Relaxed structures: BN

In BN, every N atom was replaced by P, As or Sb. Each began in the structure of BN, and the atoms and the lattice relaxed within its symmetry.

BSb (P63mc), relaxed in PBEsol (VASP):
{"group": "P6_3mc", "cell": {"a": 3.684, "c": 6.081}, "sites": [["B", "2b", "1/3", "2/3", 0.9996], ["Sb", "2b", "1/3", "2/3", 0.6254]]}
